Relaxed structures: ScFePd

In ScFePd, every Sc atom was replaced by Mg, Ti or Zr. Each began in the structure of ScFePd, and the atoms and the lattice relaxed within its symmetry.

TiFePd (Imma), held on the lattice of ScFePd, spin-polarized, relaxed in PBE (VASP) (doubtful):
{"group": "Imma", "cell": {"a": 4.896, "b": 5.354, "c": 7.382}, "sites": [["Fe", "4c", 0.25, 0.25, 0.25], ["Pd", "4b", 0, 0, 0.5], ["Ti", "4e", 0, 0.25, 0.88]]}
